Relaxed structures: Ga2Se3

Shear strain was applied to Ga2Se3 between [100] and [010]. The strain is the decrease of the right angle between them, in hundredths of a radian. Only the atoms relaxed in the strained cells.

Ga2Se3 (Cc), relaxed in r2SCAN (VASP):
{"group": "Cc", "cell": {"a": 6.721, "b": 11.807, "c": 6.691, "beta": 108.64}, "sites": [["Ga", "4a", 0.0314, 0.2517, 0.5049], ["Ga", "4a", 0.4995, 0.4152, 0.5008], ["Se", "4a", 0.133, 0.4155, 0.3642], ["Se", "4a", 0.1441, 0.257, 0.8915], ["Se", "4a", 0.1622, 0.0785, 0.3862]]}

Ga2Se3 (Cc), relaxed in PBEsol (VASP):
{"group": "Cc", "cell": {"a": 6.65, "b": 11.645, "c": 6.637, "beta": 108.85}, "sites": [["Ga", "4a", 0.0303, 0.2515, 0.505], ["Ga", "4a", 0.5, 0.4143, 0.5012], ["Se", "4a", 0.1285, 0.4178, 0.358], ["Se", "4a", 0.1401, 0.263, 0.8941], ["Se", "4a", 0.1714, 0.0779, 0.3893]]}

Ga2Se3 (Cc), +1.8% shear strain between [100] and [010], relaxed in r2SCAN (VASP):
10
Lattice="-3.4136 -5.9337 -0.0087 -3.3078 5.873 -0.0085 2.155 0.0196 -6.3344" pbc="T T T"
Ga -1.243 -4.906 -6.335
Ga -0.979 2.929 -6.315
Se -1.122 -1.008 -4.03
Se -4.305 0.872 -3.898
Se -1.047 2.862 -3.865
Ga -2.259 4.886 -3.173
Ga -2.106 -2.945 -3.139
Se -2.149 0.98 -0.872
Se -2.19 -2.886 -0.689
Se -5.39 -0.989 -0.74

Ga2Se3 (Cc), +1.8% shear strain between [100] and [010], relaxed in PBEsol (VASP):
10
Lattice="-3.3775 -5.8524 -0.0012 -3.2728 5.7925 -0.0012 2.146 0.0193 -6.2802" pbc="T T T"
Ga -1.216 -4.828 -6.271
Ga -0.966 2.89 -6.253
Se -1.116 -0.966 -4.028
Se -4.195 0.854 -3.833
Se -1.058 2.753 -3.81
Ga -2.084 -2.907 -3.106
Ga -2.221 4.809 -3.136
Se -2.143 0.939 -0.899
Se -2.2 -2.776 -0.661
Se -5.279 -0.97 -0.701

Ga2Se3 (Cc), +3.6% shear strain between [100] and [010], relaxed in r2SCAN (VASP):
10
Lattice="-3.4666 -5.9641 -0.0089 -3.2548 5.8427 -0.0083 2.155 0.0392 -6.3344" pbc="T T T"
Ga -1.281 -4.91 -6.333
Ga -0.96 2.928 -6.319
Se -1.141 -1.019 -4.027
Se -4.3 0.817 -3.894
Se -1.009 2.854 -3.869
Ga -2.222 4.869 -3.174
Ga -2.125 -2.959 -3.134
Se -2.128 0.964 -0.879
Se -2.226 -2.902 -0.684
Se -5.398 -1.051 -0.743

Ga2Se3 (Cc), +3.6% shear strain between [100] and [010], relaxed in PBEsol (VASP):
10
Lattice="-3.4299 -5.8824 -0.0012 -3.2204 5.7626 -0.0011 2.146 0.0387 -6.2802" pbc="T T T"
Ga -1.249 -4.832 -6.268
Ga -0.944 2.886 -6.257
Se -1.139 -0.976 -4.025
Se -4.191 0.8 -3.829
Se -1.023 2.747 -3.814
Ga -2.105 -2.919 -3.101
Ga -2.189 4.795 -3.138
Se -2.118 0.921 -0.905
Se -2.233 -2.792 -0.657
Se -5.287 -1.033 -0.705

Ga2Se3 (Cc), +5.4% shear strain between [100] and [010], relaxed in r2SCAN (VASP):
10
Lattice="-3.5195 -5.9945 -0.009 -3.2019 5.8123 -0.0082 2.155 0.0588 -6.3344" pbc="T T T"
Ga -1.316 -4.913 -6.329
Ga -0.939 2.925 -6.323
Se -1.162 -1.031 -4.025
Se -4.297 0.763 -3.89
Se -0.973 2.848 -3.873
Ga -2.188 4.853 -3.175
Ga -2.146 -2.973 -3.131
Se -2.104 0.947 -0.884
Se -2.26 -2.919 -0.68
Se -5.407 -1.114 -0.746

Ga2Se3 (Cc), +5.4% shear strain between [100] and [010], relaxed in PBEsol (VASP):
10
Lattice="-3.4823 -5.9123 -0.0012 -3.168 5.7327 -0.0011 2.146 0.058 -6.2802" pbc="T T T"
Ga -1.283 -4.836 -6.264
Ga -0.922 2.882 -6.26
Se -1.161 -0.988 -4.023
Se -4.189 0.746 -3.824
Se -0.987 2.74 -3.818
Ga -2.127 -2.933 -3.097
Ga -2.157 4.78 -3.14
Se -2.092 0.906 -0.912
Se -2.266 -2.809 -0.652
Se -5.295 -1.096 -0.709
